Relaxed structures: VNi2

Hydrostatic pressure was applied to VNi2. The atoms and the lattice relaxed at each pressure.

VNi2 (Immm), at 1.5 GPa, relaxed in PBE (VASP):
{"group": "Immm", "cell": {"a": 2.529, "b": 3.556, "c": 7.595}, "sites": [["Ni", "4i", 0, 0, 0.3323], ["V", "2a", 0, 0, 0]]}

VNi2 (Immm), at 3 GPa, relaxed in PBE (VASP):
{"group": "Immm", "cell": {"a": 2.522, "b": 3.55, "c": 7.577}, "sites": [["Ni", "4i", 0, 0, 0.3322], ["V", "2a", 0, 0, 0]]}

VNi2 (Immm), at 4.5 GPa, relaxed in PBE (VASP):
{"group": "Immm", "cell": {"a": 2.515, "b": 3.543, "c": 7.559}, "sites": [["Ni", "4i", 0, 0, 0.3322], ["V", "2a", 0, 0, 0]]}
